Relaxed structures: HgAg3

Films of HgAg3 with (111) faces were cut to different thicknesses. Each has the bulk's composition, and bare surfaces. The in-plane lattice was held at the bulk's, and all atoms relaxed.

HgAg3 (Pm-3m), relaxed in LDA (Quantum ESPRESSO):
{"group": "Pm-3m", "cell": {"a": 4.071}, "sites": [["Ag", "3c", 0, 0.5, 0.5], ["Hg", "1a", 0, 0, 0]]}

The (111) surface of HgAg3 (Pm-3m), 4.7 Å film, relaxed in LDA (Quantum ESPRESSO):
8
Lattice="5.7575 0 0 -2.8788 4.9861 0 0 0 15.3576" pbc="T T F"
Hg 2.879 1.662 6.381
Ag 0 1.658 6.532
Ag -1.443 4.157 6.532
Ag 1.443 4.157 6.532
Ag 1.436 0.829 8.826
Ag 4.322 0.829 8.826
Ag 2.879 3.328 8.826
Hg 0 3.324 8.976

The (111) surface of HgAg3 (Pm-3m), 7.1 Å film, relaxed in LDA (Quantum ESPRESSO):
12
Lattice="5.7575 0 0 -2.8788 4.9861 0 0 0 17.7152" pbc="T T F"
Hg 2.879 1.662 6.308
Ag 0 1.649 6.545
Ag -1.45 4.161 6.545
Ag 1.45 4.161 6.545
Ag 1.439 0.831 8.858
Ag 4.318 0.831 8.858
Hg 0 3.324 8.858
Ag 2.879 3.324 8.858
Ag 2.879 0.013 11.17
Ag 1.45 2.487 11.17
Ag 4.307 2.487 11.17
Hg 0 0 11.408

The (111) surface of HgAg3 (Pm-3m), 9.4 Å film, relaxed in LDA (Quantum ESPRESSO):
16
Lattice="5.7575 0 0 -2.8788 4.9861 0 0 0 20.0728" pbc="T T F"
Hg 2.879 1.662 6.354
Ag 0 1.645 6.541
Ag -1.454 4.164 6.541
Ag 1.454 4.164 6.541
Ag 1.444 0.833 8.866
Ag 4.314 0.833 8.866
Hg 0 3.324 8.851
Ag 2.879 3.319 8.866
Hg 0 0 11.222
Ag 2.879 0.005 11.207
Ag 1.444 2.491 11.207
Ag 4.314 2.491 11.207
Ag 0 1.679 13.531
Ag -1.425 4.147 13.531
Ag 1.425 4.147 13.531
Hg 2.879 1.662 13.719
